Relaxed structures: HfFe2

The amount of Zr in HfFe2 was varied, by putting it in place of one Hf atom in cells of 24 and 12 atoms. In each cell the atoms and the lattice relaxed.

Zr substituting for Hf in HfFe2 (Fd-3m), 12.5% Zr, spin-polarized, relaxed in PBEsol (Quantum ESPRESSO):
{"group": "P-43m", "cell": {"a": 6.892}, "sites": [["Fe", "4e", 0.3751, 0.3751, 0.3751], ["Fe", "12i", 0.1255, 0.1255, 0.376], ["Hf", "3c", 0, 0.5, 0.5], ["Hf", "4e", 0.25, 0.25, 0.75], ["Zr", "1a", 0, 0, 0]]}

Zr substituting for Hf in HfFe2 (Fd-3m), 25% Zr, spin-polarized, relaxed in PBEsol (Quantum ESPRESSO):
{"group": "P-4m2", "cell": {"a": 4.876, "c": 6.894}, "sites": [["Fe", "4j", 0, 0.2508, 0.3761], ["Fe", "4k", 0.2513, 0.5, 0.126], ["Hf", "1c", 0.5, 0.5, 0.5], ["Hf", "2g", 0, 0.5, 0.75], ["Zr", "1a", 0, 0, 0]]}
